ZnSiSe (P3m1)

ZnSiSe was built from HgGeTe (P3m1) by replacing Hg by Zn, then replacing Te by Se, then replacing Ge by Si.

Method
Structure relaxed by r2SCAN in our DFT code. Also run on that structure: RPA@r2SCAN (VASP). Relaxed separately: the hybrid HSE06 (our DFT code) and PBEsol (our DFT code).

Computing times, on virtual CPUs of a shared AMD EPYC server
Method | k-points | One run
r2SCAN (our DFT code) | 11×11×7 | 28 s on 1 CPU
r2SCAN (VASP) | 11×11×7 | not given
PBEsol (our DFT code) | 11×11×7 | 19 s on 1 CPU
r2SCAN+SOC (our DFT code) | 11×11×7 | 58 s on 1 CPU
OFR2 (VASP) | 11×11×7 | not given
HSE06 (our DFT code) | 9×9×6 | 49 s on 2 CPUs
RPA@r2SCAN (VASP) | n/a | not given
One run is the wall time to compute the 3-atom cell from scratch, at fixed geometry with those k-points, plus any analysis of its bands, orbitals and charges, which differs between methods. The RPA's time for a cell covers about twenty starts of its program, on the primitive cell and several k-meshes, which count as one run.

A machine-learned potential finds that this structure, once disturbed, distorts and gains at least 44 meV per atom. The RPA's numerical error is about 5 meV per atom in a crystal with a clear gap and 15 in one without, or at times three times that, so it doesn't resolve smaller differences. The Fermi velocity is from interpolated bands, which at times puts it 10 to 20% too low. HSE06 tends to make a metal's bands too wide and its moments too large, so a GGA is often nearer to measurement. The density of states is a broadened average over interpolated bands, and can be 20% or more from the value at the Fermi level itself.

Properties
Property | r2SCAN | HSE06 | PBEsol | RPA@r2SCAN
Formation energy (eV/atom) | 0.107 | 0.120 | 0.032 | 0.086
Volume per atom (Å³) | 18.44 | 18.48 | 17.84 | n/a
Bulk modulus (GPa) | n/a | 58 | 69 | n/a
Density of states at E_F (states/eV per atom) | 0.30 | 0.27 | 0.31 | n/a
Highest phonon at Γ (cm⁻¹) | n/a | 315 | 300 | n/a
Mean Fermi velocity (10⁵ m/s) | 8.8 | 9.4 | 9.1 | n/a

It has no band gap in r2SCAN. It has none in HSE06 either.

Stability
At 0 K, PBEsol finds no imaginary vibration at the zone centre, though the machine-learned potential PET-MAD-S 1.6 finds it unstable, with imaginary vibration in a supercell of 24 atoms (down to 55i cm⁻¹). In r2SCAN it is unstable against its elements.

Structure
The crystal is trigonal, P3m1 (No. 156), with a = 3.605 Å, c = 4.915 Å. Its sites are Si 1b (1/3, 2/3, 0.702); Se 1c (2/3, 1/3, 0.385); Zn 1a (0, 0, 0.017).